Crystal record: La2GaSe (R-3m)

This crystal was built from La2RhSe (R-3m) by replacing Rh by Ga.

We optimised the atoms and lattice with plane-wave r2SCAN, keeping the symmetry. For comparison we relaxed it with the hybrid HSE06.

Computing times, on virtual CPUs of a shared Intel Xeon server
Method | k-points | One run
r2SCAN | 12×12×12 | 2 min on 1 CPU
r2SCAN+SOC | 12×12×12 | 2.7 min on 2 CPUs
HSE06 | 10×10×10 | 65 s on 12 CPUs
One run is the wall time to compute the 4-atom cell from scratch, at fixed geometry with those k-points, plus any analysis of its bands, orbitals and charges, which differs between methods.

The plasma energy is the unscreened one, from the bands' slopes on the Fermi surface, which was sampled on a fine grid of its own, and not on the k-mesh. It is not the plasmon's energy, which is shifted by transitions between bands. Among metals that have been measured, Drude fits to optical data mostly come within 10% of such values for simple and noble metals. They are up to about 40% lower for transition metals and their compounds, and lower still for strongly correlated ones. The mean over directions is a root mean square. The resistivity is only the part that phonons cause in a perfect, ordered crystal, by the Boltzmann equation with harmonic phonons and no thermal expansion. In tests, half of 74 compounds measured 1.1 to 2 times r2SCAN's value, or 1.2 to 2.1 times PBEsol's, in part from their defects. A quarter measured more, carbides often several times as much, and a few about a third less than was computed. The mean over directions is the inverse of the mean conductivity, and is near a polycrystal's value. HSE06 tends to make a metal's bands too wide and its moments too large, so a GGA is often nearer to measurement.

The crystal is trigonal (R-3m). Its primitive cell in fractional coordinates:
a, b, c = 4.251, 4.251, 8.067 Å; α, β, γ = 90°, 105.28°, 120°
Se 0 0.5 0.5
Ga 0 0 0
La 0.4964 0.2482 0.7446
La 0.5036 0.7518 0.2554

Formation energy (eV/atom): r2SCAN gives −1.393, HSE06 gives −1.379
Volume per atom (Å³): r2SCAN gives 30.07, HSE06 gives 29.80
Resistivity from phonons at 300 K (mean over directions), in μΩ cm: r2SCAN gives 85.0
Drude plasma energy (mean over directions), in eV: r2SCAN gives 2.92

It has no band gap in r2SCAN, and the states at the Fermi level are mainly La d and Ga p. It has none in HSE06 either.

At 0 K, r2SCAN finds no imaginary vibration in a supercell of 256 atoms.